Relaxed structures: TiNbC2

One point defect at a time was put into TiNbC2: C vacancy; Ti vacancy; Nb vacancy. The perfect cell has 28 atoms. Its lattice was held, and the atoms relaxed.

A neutral C vacancy in TiNbC2 (R-3m), 28-atom cell, relaxed in PBEsol (VASP):
{"group": "R3", "cell": {"a": 8.193, "c": 15.128}, "sites": [["C", "3a", 0, 0, 0.4657], ["C", "9b", 0.0462, 0.2387, 0.1334], ["C", "9b", 0.0487, 0.2396, 0.6289], ["C", "9b", 0.1399, 0.7115, 0.4666], ["C", "9b", 0.142, 0.7155, 0.9622], ["Nb", "3a", 0, 0, 0.7141], ["Nb", "9b", 0.045, 0.2382, 0.3797], ["Nb", "9b", 0.1342, 0.7127, 0.7176], ["Ti", "3a", 0, 0, 0.2148], ["Ti", "9b", 0.0469, 0.2484, 0.8775], ["Ti", "9b", 0.1404, 0.7115, 0.2152]]}

A neutral Ti vacancy in TiNbC2 (R-3m), 28-atom cell, relaxed in PBEsol (VASP):
{"group": "R-3", "cell": {"a": 8.193, "c": 15.128}, "sites": [["C", "6c", 0, 0, 0.2496], ["C", "18f", 0.0458, 0.2376, 0.914], ["C", "18f", 0.0492, 0.2448, 0.4164], ["Nb", "3a", 0, 0, 0], ["Nb", "18f", 0.05, 0.2344, 0.6624], ["Ti", "18f", 0.0473, 0.24, 0.1669]]}

A neutral Nb vacancy in TiNbC2 (R-3m), 28-atom cell, relaxed in PBEsol (VASP):
{"group": "R-3", "cell": {"a": 8.193, "c": 15.128}, "sites": [["C", "6c", 0, 0, 0.2459], ["C", "18f", 0.0451, 0.2376, 0.4182], ["C", "18f", 0.0487, 0.2456, 0.9141], ["Nb", "18f", 0.0507, 0.244, 0.6669], ["Ti", "3b", 0, 0, 0.5], ["Ti", "18f", 0.0506, 0.2346, 0.1638]]}
